Relaxed structures from a DFT study of In on Li's site in LiTaO3 (R3c)

They can include metastable forms and reference structures, such as a clean host or a free molecule. Learned potentials proposed many of the starting structures, and made any amorphous part.

A periodic cell (InLi15O48Ta16, charge +2), relaxed in r2SCAN:
80
Lattice="5.1374 -8.8982 0 -5.1374 -8.8982 0 -5.1374 -2.9661 -9.201" pbc="T T T"
Li -7.661 -16.292 -9.158
Li -2.606 -16.29 -9.161
Li -5.133 -11.909 -9.162
Ta -7.586 -10.33 -8.474
Ta -2.677 -10.301 -8.473
Ta -5.154 -6.063 -8.477
Ta -5.137 -14.829 -8.449
O -4.193 -19.53 -7.587
O -1.537 -11.66 -7.585
O -4.54 -4.397 -7.59
O -4.124 -16.157 -7.51
O -6.792 -15.041 -7.511
O -1.652 -15.041 -7.505
O -4.488 -13.285 -7.517
O -6.694 -11.705 -7.504
O -4.247 -10.56 -7.493
O -7.02 -8.833 -7.496
O -1.92 -8.84 -7.513
O -4.136 -7.295 -7.49
Li -5.119 -17.809 -6.915
Li -2.56 -13.326 -6.914
Li -2.593 -4.454 -6.921
Li -5.135 -8.896 -6.75
Ta -2.576 -16.305 -6.15
Ta -5.14 -11.879 -6.151
Ta 0.003 -11.87 -6.121
Ta -2.555 -7.414 -6.149
O -3.565 -17.654 -5.224
O -3.231 -14.775 -5.204
O -6.129 -13.207 -5.199
O -1.01 -13.194 -5.238
O -3.476 -12.058 -5.222
O -5.772 -10.337 -5.204
O -0.641 -10.322 -5.241
O -3.566 -8.731 -5.2
O -6.067 -7.621 -5.197
O -0.906 -7.606 -5.2
O -3.224 -5.876 -5.227
O -3.479 -3.176 -5.235
Li -0.005 -14.841 -4.588
Li -7.687 -10.382 -4.592
Li -2.57 -10.368 -4.587
Li 0.003 -5.93 -4.591
Ta -2.588 -13.363 -3.892
Ta -5.137 -8.898 -3.865
Ta -0.005 -8.874 -3.893
Ta -2.544 -4.456 -3.892
O -1.632 -18.007 -2.882
O -1.554 -14.643 -2.93
O -4.228 -13.536 -2.91
O 0.92 -13.532 -2.929
O -1.904 -11.82 -2.934
O -4.134 -10.206 -2.88
O 0.99 -10.232 -2.926
O -1.628 -9.121 -2.93
O -4.5 -7.373 -2.886
O 0.669 -7.364 -2.912
O -1.574 -5.789 -2.907
O -1.943 -2.919 -2.937
Li -2.514 -16.302 -2.266
Li 0 -11.861 -2.255
Li -2.584 -7.461 -2.269
Li -0.03 -2.927 -2.265
Ta 0.043 -14.745 -1.622
Ta -2.513 -10.462 -1.621
Ta 2.477 -10.394 -1.622
Ta 0.001 -5.938 -1.623
O -1.036 -16.117 -0.67
O -3.163 -8.839 -0.67
O -0.933 -1.738 -0.666
O -0.644 -13.279 -0.618
O -3.569 -11.688 -0.595
O 1.554 -11.716 -0.614
O -0.904 -10.593 -0.612
O 1.948 -8.855 -0.601
O -0.978 -7.269 -0.616
O -3.503 -6.146 -0.594
O 1.643 -6.109 -0.612
O -0.661 -4.418 -0.616
In -5.136 -8.9 -0.036

A periodic cell (InLi15O48Ta16), relaxed in r2SCAN:
80
Lattice="5.1374 -8.8982 0 -5.1374 -8.8982 0 -5.1374 -2.9661 -9.201" pbc="T T T"
Li -7.674 -16.312 -9.164
Li -2.589 -16.296 -9.16
Li -5.135 -11.886 -9.161
Ta -7.624 -10.348 -8.468
Ta -2.644 -10.339 -8.47
Ta -5.151 -6.023 -8.469
Ta -5.142 -14.831 -8.446
O -4.149 -19.499 -7.531
O -4.135 -16.169 -7.499
O -1.653 -15.052 -7.483
O -6.805 -15.03 -7.508
O -4.475 -13.289 -7.505
O -6.687 -11.7 -7.477
O -1.597 -11.643 -7.509
O -4.262 -10.556 -7.495
O -7.007 -8.825 -7.499
O -1.936 -8.841 -7.485
O -4.145 -7.309 -7.492
O -4.538 -4.455 -7.523
Li -2.553 -13.335 -6.904
Li 0.003 -8.926 -6.917
Li -2.591 -4.444 -6.915
Li -5.138 -8.899 -6.775
Ta -2.562 -16.321 -6.158
Ta -5.14 -11.862 -6.156
Ta 0.002 -11.872 -6.209
Ta -2.575 -7.433 -6.162
O -1.017 -13.178 -5.259
O -0.624 -10.315 -5.277
O -3.481 -3.193 -5.271
O -3.55 -17.668 -5.221
O -3.226 -14.779 -5.216
O -6.122 -13.209 -5.21
O -3.475 -12.04 -5.217
O -5.759 -10.336 -5.174
O -3.579 -8.722 -5.169
O -6.074 -7.636 -5.167
O -0.913 -7.601 -5.213
O -3.242 -5.887 -5.227
Li -0.03 -14.821 -4.613
Li -7.692 -10.413 -4.611
Li -2.539 -10.36 -4.608
Li 0.004 -5.934 -4.58
Ta -2.581 -13.344 -3.912
Ta 0.004 -8.894 -3.92
Ta -2.57 -4.467 -3.922
Ta -5.141 -8.901 -3.795
O -1.542 -14.642 -2.982
O -1.638 -9.138 -2.993
O -1.959 -2.91 -2.996
O -1.688 -18.026 -2.901
O -4.214 -13.524 -2.923
O 0.911 -13.483 -2.945
O -1.852 -11.836 -2.945
O 0.937 -10.269 -2.943
O -4.101 -10.243 -2.896
O 0.665 -7.375 -2.936
O -4.493 -7.323 -2.902
O -1.59 -5.784 -2.924
Li -2.546 -16.286 -2.269
Li -2.552 -7.454 -2.266
Li -0.046 -2.961 -2.265
Li 0 -11.868 -2.248
Ta 0.012 -14.712 -1.625
Ta -2.467 -10.455 -1.627
Ta 2.454 -10.447 -1.635
Ta 0.001 -5.937 -1.607
O -1.184 -15.845 -0.657
O -2.854 -8.828 -0.678
O -1.099 -1.994 -0.661
O -0.66 -13.222 -0.629
O 1.502 -11.759 -0.627
O -3.567 -11.665 -0.596
O -0.855 -10.595 -0.612
O 1.964 -8.868 -0.606
O -0.931 -7.233 -0.581
O -3.519 -6.146 -0.595
O 1.594 -6.1 -0.585
O -0.654 -4.458 -0.598
In -5.133 -8.902 -0.421

A periodic cell (InLi15O48Ta16), relaxed in r2SCAN:
80
Lattice="5.1374 -8.8982 0 -5.1374 -8.8982 0 -5.1374 -2.9661 -9.201" pbc="T T T"
Li -2.542 -16.264 -9.179
Li -2.597 -7.408 -9.151
Li -5.125 -11.891 -9.14
Ta -5.146 -14.84 -8.457
Ta -7.623 -10.353 -8.473
Ta -2.625 -10.362 -8.457
Ta -5.122 -5.864 -8.5
O -4.162 -19.555 -7.554
O -4.133 -16.164 -7.509
O -6.798 -15.026 -7.51
O -1.642 -15.013 -7.497
O -4.487 -13.299 -7.513
O -6.693 -11.708 -7.488
O -1.569 -11.68 -7.498
O -4.246 -10.577 -7.495
O -1.924 -8.864 -7.495
O -7.017 -8.824 -7.509
O -4.107 -7.247 -7.55
O -4.468 -4.528 -7.25
Li -2.571 -13.33 -6.863
Li -5.123 -8.858 -6.851
Li 0.01 -8.938 -6.899
Li -2.548 -4.45 -6.832
Ta -2.55 -16.291 -6.193
Ta -5.146 -11.869 -6.154
Ta -2.601 -7.418 -6.199
Ta 0.016 -11.893 -6.141
O -0.629 -10.296 -5.279
O -3.546 -17.64 -5.24
O -3.227 -14.77 -5.214
O -6.134 -13.224 -5.216
O -1.04 -13.163 -5.189
O -3.497 -12.054 -5.205
O -5.785 -10.34 -5.196
O -3.597 -8.73 -5.218
O -6.07 -7.615 -5.186
O -0.923 -7.596 -5.234
O -3.223 -5.906 -5.194
O -3.472 -3.166 -5.208
Li -0.02 -14.819 -4.592
Li -2.542 -10.361 -4.622
Li -0.003 -5.942 -4.565
Li -2.57 -1.511 -4.604
Ta -0.002 -8.862 -3.951
Ta -2.593 -13.366 -3.883
Ta -5.152 -8.902 -3.853
Ta -2.566 -4.481 -3.902
O 0.914 -10.268 -2.984
O -1.648 -9.119 -3.006
O -1.972 -2.902 -3.042
O -1.649 -18.02 -2.866
O -1.565 -14.659 -2.932
O -4.23 -13.52 -2.902
O 0.902 -13.538 -2.932
O -1.882 -11.825 -2.943
O -4.135 -10.212 -2.892
O -4.512 -7.379 -2.869
O 0.667 -7.368 -2.943
O -1.578 -5.777 -2.883
Li -0.016 -11.891 -2.268
Li -2.557 -7.456 -2.273
Li -0.07 -2.945 -2.283
Li 2.584 -7.411 -2.241
Ta 2.398 -10.461 -1.667
Ta -2.463 -10.426 -1.652
Ta 0.016 -14.746 -1.597
Ta 0.015 -5.931 -1.572
O -1.198 -2.109 -0.76
O 1.427 -11.792 -0.676
O -2.931 -8.778 -0.723
O -1.077 -16.032 -0.638
O -0.709 -13.286 -0.609
O -3.554 -11.636 -0.619
O -0.881 -10.584 -0.615
O 1.97 -8.902 -0.586
O -0.919 -7.255 -0.566
O 1.659 -6.153 -0.61
O -3.511 -6.13 -0.584
O -0.59 -4.483 -0.537
In -5.138 -9.015 -0.276

A periodic cell (InLi37O114Ta38, charge +2), relaxed in r2SCAN:
190
Lattice="7.706 10.3812 4.6005 12.8434 -1.483 -4.6005 -5.1374 11.8642 -4.6005" pbc="T T T"
O 8.314 8.948 -7.598
O 6.16 10.576 -7.598
O 8.647 11.627 -7.599
Li 5.139 8.911 -6.899
Li 10.262 8.894 -6.902
Li 7.716 13.342 -6.899
Ta 10.301 5.929 -6.165
Ta 2.554 10.362 -6.165
Ta 10.266 14.855 -6.165
Ta 7.707 10.382 -6.134
O 12.195 3.036 -5.235
O 9.279 4.614 -5.217
O 6.788 5.724 -5.23
O 11.934 5.736 -5.217
O 4.496 7.464 -5.229
O 9.626 7.471 -5.244
O 1.57 9.047 -5.215
O 6.709 9.052 -5.243
O 11.843 9.061 -5.226
O -0.9 10.172 -5.234
O 4.226 10.179 -5.243
O 9.359 10.184 -5.245
O 1.926 11.908 -5.219
O 7.055 11.914 -5.245
O 12.203 11.917 -5.231
O 4.133 13.509 -5.229
O 9.271 13.501 -5.242
O 6.784 14.625 -5.228
O 11.918 14.629 -5.219
O 9.619 16.368 -5.217
O 11.828 17.943 -5.233
Li 10.279 2.987 -4.574
Li 2.571 7.407 -4.567
Li 7.708 7.409 -4.566
Li 12.852 7.421 -4.567
Li 0.018 11.852 -4.574
Li 5.133 11.867 -4.566
Li 10.282 11.869 -4.566
Li 7.699 16.317 -4.567
Li 12.825 16.306 -4.574
Ta 10.166 0.07 -3.892
Ta 7.718 4.452 -3.888
Ta 12.851 4.452 -3.869
Ta -0.003 8.892 -3.869
Ta 5.124 8.899 -3.879
Ta 10.282 8.888 -3.879
Ta 2.565 13.337 -3.888
Ta -2.454 13.409 -3.892
Ta 7.712 13.361 -3.878
Ta 12.835 13.357 -3.888
Ta 15.407 17.669 -3.892
Ta 10.27 17.804 -3.869
O 8.592 -0.179 -2.916
O 5.779 1.537 -2.934
O 10.921 1.537 -2.933
O 3.564 3.123 -2.925
O 8.709 3.124 -2.928
O 13.857 3.119 -2.93
O 6.054 4.248 -2.932
O 11.199 4.241 -2.925
O 3.214 5.984 -2.933
O 8.35 5.981 -2.928
O 13.492 5.982 -2.925
O 1.001 7.574 -2.923
O 6.142 7.585 -2.932
O 11.28 7.573 -2.929
O -1.661 8.689 -2.932
O 3.485 8.694 -2.931
O 8.628 8.692 -2.935
O 13.764 8.693 -2.933
O 0.641 10.431 -2.925
O 5.781 10.432 -2.936
O 10.912 10.429 -2.934
O 16.065 10.427 -2.927
O -1.562 12.024 -2.931
O 3.571 12.028 -2.926
O 8.711 12.027 -2.933
O 13.846 12.02 -2.931
O 0.918 13.144 -2.93
O 6.065 13.138 -2.934
O 11.198 13.142 -2.927
O 16.332 13.138 -2.934
O -1.883 14.899 -2.917
O 3.219 14.883 -2.933
O 8.354 14.885 -2.931
O 13.491 14.882 -2.93
O 16.41 16.431 -2.914
O 1.008 16.476 -2.932
O 6.142 16.475 -2.931
O 11.279 16.479 -2.923
O 3.49 17.601 -2.927
O 8.626 17.595 -2.924
O 13.761 17.591 -2.932
O 10.923 19.343 -2.932
Li 5.138 5.944 -2.276
Li 10.275 5.933 -2.278
Li 15.389 5.919 -2.274
Li -0.001 5.959 -2.274
Li 2.569 10.381 -2.278
Li 7.706 10.381 -2.277
Li 12.833 10.376 -2.276
Li 5.147 14.825 -2.276
Li 10.274 14.83 -2.278
Li 7.729 19.268 -2.274
Li 7.684 1.502 -2.249
Li 0.027 14.841 -2.249
Li 15.407 14.802 -2.249
Ta 5.156 2.99 -1.612
Ta 10.279 2.961 -1.584
Ta 0.039 3.059 -1.645
Ta 2.567 7.414 -1.579
Ta 7.706 7.416 -1.585
Ta 12.847 7.414 -1.579
Ta 17.883 7.403 -1.645
Ta -0.005 11.864 -1.584
Ta 5.139 11.866 -1.585
Ta 10.276 11.863 -1.585
Ta 15.384 11.869 -1.612
Ta 2.581 16.286 -1.612
Ta 7.707 16.317 -1.579
Ta 12.847 16.32 -1.584
Ta 5.198 20.684 -1.645
O 1.976 0.057 -0.684
O 19.517 10.583 -0.684
O 1.63 20.51 -0.684
O 4.148 1.637 -0.635
O 1.635 2.755 -0.619
O 6.782 2.758 -0.631
O 4.486 4.495 -0.632
O 9.621 4.497 -0.63
O 1.562 6.094 -0.626
O 6.697 6.094 -0.633
O 11.838 6.09 -0.633
O 4.214 7.206 -0.631
O 9.354 7.209 -0.627
O 14.495 7.206 -0.627
O 7.065 8.949 -0.627
O 12.207 8.948 -0.632
O 17.351 8.94 -0.62
O 1.925 8.954 -0.635
O 4.136 10.543 -0.626
O 9.273 10.544 -0.626
O 14.419 10.537 -0.63
O 1.653 11.671 -0.629
O 6.786 11.658 -0.627
O 11.927 11.653 -0.634
O 17.061 11.674 -0.635
O 4.499 13.404 -0.635
O 9.633 13.398 -0.628
O 14.774 13.396 -0.632
O 1.567 14.997 -0.63
O 6.703 14.998 -0.63
O 11.85 14.983 -0.628
O 4.218 16.119 -0.631
O 9.361 16.107 -0.635
O 1.914 17.839 -0.636
O 7.066 17.852 -0.628
O 4.137 19.456 -0.618
Li 7.693 4.45 0.018
Li 2.565 4.469 0.03
Li 5.139 8.894 -0.001
Li 10.28 8.901 -0.001
Li 15.399 8.885 0.03
Li 7.704 13.35 -0.001
Li 12.852 13.336 0.018
Li 2.577 13.36 0.018
Li 5.158 17.792 0.03
Ta 5.131 5.925 0.708
Ta 10.261 5.9 0.691
Ta 2.546 10.411 0.691
Ta 7.706 10.382 0.704
Ta 12.854 10.381 0.708
Ta 5.133 14.841 0.708
Ta 10.311 14.836 0.691
O 3.486 5.725 1.677
O 5.763 7.468 1.658
O 10.941 7.45 1.656
O 3.548 9.049 1.659
O 8.707 9.07 1.693
O 13.851 9.057 1.679
O 6.069 10.174 1.691
O 11.204 10.158 1.659
O 8.344 11.908 1.69
O 6.152 13.525 1.66
O 8.63 14.652 1.657
O 5.782 16.369 1.676
Li 7.677 7.437 2.308
Li 10.271 11.83 2.305
Li 5.171 11.879 2.308
In 7.707 10.383 4.564

A periodic cell (InLi37O114Ta38), relaxed in r2SCAN:
190
Lattice="7.706 10.3812 4.6005 12.8434 -1.483 -4.6005 -5.1374 11.8642 -4.6005" pbc="T T T"
O 8.312 8.888 -7.48
O 6.106 10.602 -7.479
O 8.692 11.654 -7.483
Li 5.137 8.903 -6.871
Li 10.266 8.896 -6.872
Li 7.708 13.342 -6.874
Ta 10.289 5.933 -6.165
Ta 2.559 10.368 -6.166
Ta 7.704 10.381 -6.174
Ta 10.265 14.844 -6.165
O 12.214 3.138 -5.268
O -0.826 10.101 -5.267
O 11.725 17.909 -5.267
O 9.288 4.604 -5.213
O 6.793 5.738 -5.222
O 11.932 5.77 -5.211
O 4.491 7.458 -5.209
O 9.624 7.464 -5.226
O 1.596 9.028 -5.209
O 6.695 9.065 -5.215
O 11.844 9.06 -5.207
O 4.217 10.179 -5.227
O 9.35 10.167 -5.217
O 1.91 11.9 -5.214
O 7.069 11.914 -5.216
O 12.182 11.915 -5.222
O 4.139 13.494 -5.221
O 9.272 13.503 -5.225
O 6.779 14.627 -5.208
O 11.917 14.642 -5.214
O 9.584 16.349 -5.211
Li 10.297 2.963 -4.576
Li 2.577 7.402 -4.552
Li 7.703 7.423 -4.557
Li 12.847 7.43 -4.552
Li -0.012 11.845 -4.574
Li 5.143 11.86 -4.558
Li 10.265 11.859 -4.557
Li 7.688 16.311 -4.553
Li 12.83 16.331 -4.573
Ta 10.211 0.033 -3.856
Ta 7.719 4.459 -3.88
Ta 12.847 4.467 -3.867
Ta 0.011 8.883 -3.866
Ta 5.137 8.904 -3.873
Ta 10.267 8.897 -3.873
Ta 2.568 13.329 -3.879
Ta 7.707 13.344 -3.873
Ta -2.51 13.385 -3.856
Ta 12.824 13.355 -3.88
Ta 15.412 17.726 -3.856
Ta 10.253 17.792 -3.867
O 8.574 -0.185 -2.917
O 5.776 1.541 -2.931
O 10.908 1.546 -2.899
O 3.564 3.124 -2.907
O 8.701 3.136 -2.91
O 13.845 3.125 -2.928
O 11.202 4.248 -2.91
O 6.062 4.269 -2.936
O 3.227 5.991 -2.932
O 8.359 5.988 -2.924
O 13.495 6.003 -2.922
O 1.016 7.555 -2.921
O 6.145 7.585 -2.915
O 11.265 7.571 -2.921
O -1.652 8.693 -2.929
O 3.489 8.703 -2.922
O 8.622 8.697 -2.914
O 13.745 8.701 -2.932
O 0.642 10.42 -2.91
O 5.784 10.429 -2.915
O 10.905 10.43 -2.915
O 16.059 10.424 -2.909
O -1.551 12.024 -2.899
O 3.571 12.011 -2.922
O 8.704 12.021 -2.914
O 13.819 12.016 -2.936
O 0.93 13.14 -2.911
O 6.061 13.131 -2.915
O 11.181 13.146 -2.923
O 16.324 13.133 -2.931
O -1.882 14.912 -2.916
O 3.231 14.861 -2.936
O 8.357 14.872 -2.921
O 13.479 14.869 -2.912
O 16.42 16.418 -2.916
O 1.011 16.472 -2.929
O 6.139 16.455 -2.932
O 11.268 16.478 -2.91
O 3.489 17.597 -2.909
O 8.6 17.587 -2.923
O 13.754 17.574 -2.899
O 10.918 19.328 -2.929
Li 7.69 1.496 -2.256
Li 10.274 5.933 -2.264
Li 15.362 5.904 -2.26
Li -0.003 5.986 -2.26
Li 5.142 5.952 -2.271
Li 2.566 10.378 -2.264
Li 12.82 10.377 -2.271
Li 0.016 14.834 -2.256
Li 5.149 14.814 -2.271
Li 10.27 14.831 -2.264
Li 15.404 14.811 -2.256
Li 7.751 19.251 -2.26
Li 7.703 10.381 -2.237
Ta 5.171 2.987 -1.59
Ta 10.274 2.956 -1.573
Ta 0.008 3.094 -1.64
Ta 2.573 7.428 -1.572
Ta 7.711 7.415 -1.569
Ta 12.828 7.413 -1.573
Ta 17.863 7.358 -1.64
Ta -0.011 11.868 -1.572
Ta 5.132 11.858 -1.568
Ta 10.268 11.87 -1.569
Ta 15.374 11.884 -1.59
Ta 2.569 16.272 -1.59
Ta 7.714 16.302 -1.573
Ta 12.85 16.319 -1.571
Ta 5.243 20.692 -1.639
O 2.327 0.065 -0.672
O 19.332 10.888 -0.667
O 1.454 20.197 -0.67
O 1.6 2.729 -0.604
O 6.819 2.767 -0.638
O 4.485 4.524 -0.65
O 9.615 4.497 -0.618
O 1.591 6.113 -0.598
O 6.711 6.086 -0.625
O 11.827 6.078 -0.637
O 4.228 7.213 -0.644
O 9.359 7.211 -0.613
O 14.459 7.222 -0.6
O 7.081 8.946 -0.602
O 17.386 8.922 -0.605
O 1.915 8.965 -0.639
O 12.187 8.955 -0.644
O 4.132 10.534 -0.611
O 14.388 10.522 -0.649
O 9.259 10.56 -0.6
O 6.772 11.639 -0.602
O 1.653 11.67 -0.619
O 11.921 11.668 -0.627
O 4.481 13.391 -0.626
O 9.623 13.4 -0.612
O 14.743 13.422 -0.639
O 1.553 14.957 -0.638
O 6.699 14.978 -0.643
O 11.846 14.978 -0.617
O 4.241 16.099 -0.65
O 9.372 16.104 -0.639
O 7.064 17.812 -0.6
O 4.128 19.499 -0.603
O 4.219 1.728 -0.547
O 16.942 11.689 -0.55
O 1.955 17.728 -0.549
Li 7.702 4.446 0.033
Li 2.562 4.456 0.037
Li 5.149 8.887 0.001
Li 10.276 8.914 0.002
Li 15.405 8.89 0.036
Li 7.688 13.342 0.002
Li 12.845 13.345 0.033
Li 2.566 13.35 0.034
Li 5.144 17.796 0.037
Ta 5.12 5.913 0.701
Ta 10.263 5.896 0.711
Ta 2.539 10.406 0.711
Ta 12.865 10.377 0.699
Ta 10.309 14.84 0.713
Ta 5.126 14.853 0.701
Ta 7.703 10.38 0.754
O 5.744 7.472 1.611
O 11.204 10.139 1.611
O 6.163 13.534 1.612
O 3.481 5.728 1.678
O 10.982 7.42 1.662
O 3.498 9.022 1.662
O 8.746 9.051 1.678
O 13.846 9.052 1.678
O 6.029 10.143 1.678
O 8.333 11.95 1.68
O 8.628 14.703 1.661
O 5.784 16.366 1.678
Li 7.664 7.407 2.328
Li 10.295 11.83 2.326
Li 5.149 11.898 2.327
In 7.704 10.381 4.17

A periodic cell (InLi37O114Ta38), relaxed in r2SCAN:
190
Lattice="7.706 10.3812 4.6005 12.8434 -1.483 -4.6005 -5.1374 11.8642 -4.6005" pbc="T T T"
O 6.145 10.583 -7.469
O 8.676 11.579 -7.547
O 8.399 8.821 -7.189
Li 7.715 13.314 -6.873
Li 5.127 8.92 -6.841
Li 10.329 8.89 -6.792
Ta 10.249 5.954 -6.188
Ta 2.557 10.366 -6.158
Ta 10.248 14.843 -6.16
Ta 7.746 10.352 -6.104
O -0.837 10.136 -5.265
O 11.669 17.891 -5.296
O 12.19 3.042 -5.237
O 9.263 4.607 -5.239
O 6.796 5.739 -5.234
O 11.919 5.724 -5.225
O 4.496 7.471 -5.215
O 9.658 7.467 -5.179
O 1.591 9.022 -5.219
O 6.682 9.088 -5.154
O 11.836 9.071 -5.213
O 4.213 10.176 -5.22
O 1.918 11.9 -5.216
O 7.067 11.935 -5.203
O 12.194 11.914 -5.223
O 4.136 13.491 -5.231
O 9.268 13.494 -5.225
O 6.773 14.63 -5.208
O 11.91 14.642 -5.21
O 9.56 16.336 -5.205
O 9.378 10.243 -5.127
Li 10.271 2.966 -4.577
Li 2.576 7.392 -4.562
Li 7.709 7.429 -4.577
Li 12.82 7.407 -4.569
Li 0.023 11.849 -4.562
Li 5.146 11.86 -4.557
Li 12.874 16.369 -4.597
Li 10.293 11.894 -4.523
Li 7.681 16.307 -4.543
Ta 10.225 0.005 -3.856
Ta 7.717 4.454 -3.892
Ta 12.829 4.46 -3.882
Ta 0.01 8.883 -3.87
Ta 5.122 8.899 -3.854
Ta 2.578 13.346 -3.871
Ta 7.699 13.334 -3.867
Ta -2.488 13.379 -3.874
Ta 12.84 13.365 -3.883
Ta 10.256 17.792 -3.87
Ta 15.436 17.909 -3.901
Ta 10.275 8.907 -3.843
O 8.597 -0.201 -2.917
O 5.798 1.531 -2.926
O 10.914 1.533 -2.92
O 3.58 3.112 -2.929
O 8.708 3.129 -2.931
O 13.84 3.117 -2.934
O 11.188 4.239 -2.919
O 6.06 4.258 -2.942
O 3.21 5.987 -2.948
O 8.355 5.986 -2.931
O 13.482 5.984 -2.921
O 0.998 7.539 -2.939
O 6.128 7.574 -2.905
O 11.269 7.566 -2.911
O -1.621 8.708 -2.903
O 3.46 8.701 -2.923
O 8.625 8.696 -2.902
O 13.738 8.697 -2.935
O 0.65 10.422 -2.921
O 5.775 10.424 -2.896
O 10.942 10.424 -2.875
O 16.06 10.409 -2.916
O -1.544 12.005 -2.921
O 3.574 12.016 -2.918
O 8.713 12.029 -2.899
O 13.846 12.028 -2.93
O 0.927 13.145 -2.92
O 6.059 13.132 -2.9
O 11.194 13.139 -2.922
O 16.337 13.134 -2.924
O -1.89 14.887 -2.905
O 3.229 14.865 -2.934
O 8.349 14.878 -2.921
O 13.49 14.885 -2.921
O 1.006 16.491 -2.908
O 6.127 16.457 -2.924
O 11.27 16.48 -2.915
O 16.467 16.523 -2.945
O 3.485 17.595 -2.909
O 8.595 17.585 -2.92
O 13.767 17.631 -2.919
O 10.917 19.324 -2.93
Li 5.12 5.941 -2.28
Li 10.274 5.929 -2.275
Li 15.345 5.881 -2.268
Li -0.018 5.962 -2.259
Li 2.562 10.377 -2.275
Li 12.844 10.385 -2.265
Li 5.135 14.818 -2.253
Li 10.273 14.834 -2.276
Li 15.43 14.877 -2.323
Li 7.75 19.247 -2.271
Li 7.707 1.491 -2.245
Li 7.704 10.381 -2.244
Li 0.025 14.843 -2.244
Ta 17.82 7.334 -1.684
Ta 5.252 20.701 -1.654
Ta 5.175 2.971 -1.604
Ta 10.281 2.952 -1.579
Ta 0.037 3.05 -1.632
Ta 2.544 7.419 -1.585
Ta 7.701 7.395 -1.574
Ta 12.829 7.411 -1.572
Ta -0.011 11.873 -1.581
Ta 5.128 11.854 -1.56
Ta 10.283 11.863 -1.563
Ta 15.406 11.878 -1.6
Ta 2.572 16.308 -1.558
Ta 7.709 16.305 -1.575
Ta 12.87 16.356 -1.605
O 1.378 20.08 -0.819
O 2.192 0.097 -0.719
O 4.471 4.495 -0.659
O 4.199 7.172 -0.682
O 1.891 8.955 -0.651
O 4.215 1.687 -0.573
O 1.632 2.739 -0.598
O 6.814 2.767 -0.637
O 9.613 4.49 -0.624
O 1.558 6.09 -0.62
O 6.707 6.064 -0.635
O 11.822 6.079 -0.634
O 9.348 7.207 -0.613
O 14.45 7.226 -0.593
O 7.067 8.933 -0.605
O 17.397 8.883 -0.588
O 12.197 8.958 -0.64
O 4.131 10.52 -0.614
O 14.414 10.526 -0.644
O 9.27 10.552 -0.598
O 19.495 10.641 -0.638
O 6.777 11.642 -0.595
O 17.035 11.642 -0.608
O 1.656 11.672 -0.633
O 11.939 11.68 -0.618
O 4.483 13.379 -0.607
O 9.63 13.397 -0.613
O 14.765 13.394 -0.626
O 1.552 14.963 -0.636
O 6.708 14.97 -0.624
O 11.853 15.005 -0.63
O 4.249 16.075 -0.642
O 9.356 16.099 -0.633
O 7.05 17.825 -0.607
O 4.171 19.499 -0.61
O 2.008 17.737 -0.501
Li 2.547 4.463 0.047
Li 5.118 8.834 -0.046
Li 10.287 8.911 -0.01
Li 15.412 8.878 0.048
Li 7.701 13.341 0
Li 2.568 13.362 0.024
Li 12.861 13.358 0.012
Li 7.698 4.435 0.052
Li 5.11 17.789 0.058
Ta 5.102 5.886 0.681
Ta 10.257 5.888 0.704
Ta 2.521 10.407 0.694
Ta 7.695 10.361 0.734
Ta 12.881 10.379 0.692
Ta 5.15 14.84 0.712
Ta 10.329 14.834 0.693
O 5.69 7.489 1.509
O 10.964 7.434 1.647
O 3.467 9.002 1.616
O 11.216 10.149 1.612
O 3.465 5.707 1.665
O 8.72 9.053 1.702
O 13.854 9.052 1.675
O 6.067 10.153 1.738
O 8.343 11.884 1.725
O 6.162 13.509 1.661
O 8.645 14.643 1.674
O 5.782 16.36 1.68
Li 7.622 7.404 2.253
Li 10.296 11.818 2.307
Li 5.158 11.87 2.348
In 7.706 10.264 4.373

A periodic cell (InLi15O48Ta16, charge +2), relaxed in HSE06:
80
Lattice="5.1374 -8.8982 0 -5.1374 -8.8982 0 -5.1374 -2.9661 -9.201" pbc="T T T"
Li -7.661 -16.294 -9.169
Li -2.604 -16.29 -9.172
Li -5.134 -11.91 -9.173
Ta -7.594 -10.329 -8.47
Ta -2.67 -10.311 -8.47
Ta -5.149 -6.058 -8.472
Ta -5.137 -14.83 -8.449
O -4.185 -19.537 -7.582
O -1.533 -11.652 -7.578
O -4.55 -4.396 -7.584
O -4.121 -16.14 -7.505
O -6.78 -15.051 -7.51
O -1.639 -15.053 -7.507
O -4.506 -13.289 -7.514
O -6.69 -11.688 -7.503
O -4.231 -10.573 -7.49
O -7.04 -8.84 -7.493
O -1.939 -8.843 -7.512
O -4.136 -7.275 -7.487
Li -5.123 -17.811 -6.925
Li -2.561 -13.33 -6.925
Li -2.59 -4.454 -6.931
Li -5.136 -8.899 -6.764
Ta -2.574 -16.308 -6.151
Ta -5.138 -11.878 -6.151
Ta -2.557 -7.414 -6.151
Ta 0.001 -11.867 -6.125
O -3.57 -17.635 -5.218
O -3.212 -14.781 -5.202
O -6.131 -13.188 -5.195
O -1.01 -13.177 -5.232
O -3.489 -12.072 -5.217
O -5.757 -10.339 -5.204
O -0.625 -10.328 -5.237
O -3.569 -8.717 -5.199
O -6.075 -7.631 -5.198
O -0.92 -7.617 -5.197
O -3.204 -5.88 -5.222
O -3.493 -3.185 -5.232
Li -5.133 -14.83 -4.606
Li -7.688 -10.383 -4.603
Li -2.571 -10.37 -4.598
Li -5.141 -5.944 -4.599
Ta -2.587 -13.368 -3.892
Ta -5.138 -8.899 -3.861
Ta -0.01 -8.876 -3.893
Ta -2.543 -4.454 -3.892
O -1.623 -18.016 -2.884
O -1.553 -14.63 -2.922
O -4.212 -13.551 -2.908
O 0.933 -13.545 -2.925
O -1.922 -11.824 -2.929
O -4.132 -10.192 -2.88
O 0.992 -10.215 -2.921
O -1.619 -9.129 -2.925
O -4.514 -7.375 -2.887
O 0.647 -7.369 -2.91
O -1.569 -5.768 -2.903
O -1.958 -2.923 -2.929
Li -2.515 -16.307 -2.277
Li -0.001 -11.864 -2.266
Li -2.586 -7.463 -2.28
Li -0.03 -2.928 -2.277
Ta 0.047 -14.749 -1.621
Ta -2.519 -10.463 -1.619
Ta 2.476 -10.388 -1.621
Ta 0.002 -5.938 -1.625
O -1.028 -16.111 -0.66
O -3.16 -8.843 -0.66
O -0.941 -1.737 -0.658
O -0.628 -13.285 -0.615
O -3.572 -11.675 -0.596
O 1.555 -11.698 -0.61
O -0.918 -10.602 -0.61
O 1.96 -8.857 -0.603
O -0.985 -7.25 -0.614
O -3.51 -6.154 -0.596
O 1.635 -6.126 -0.611
O -0.641 -4.416 -0.616
In -5.135 -8.898 -0.024
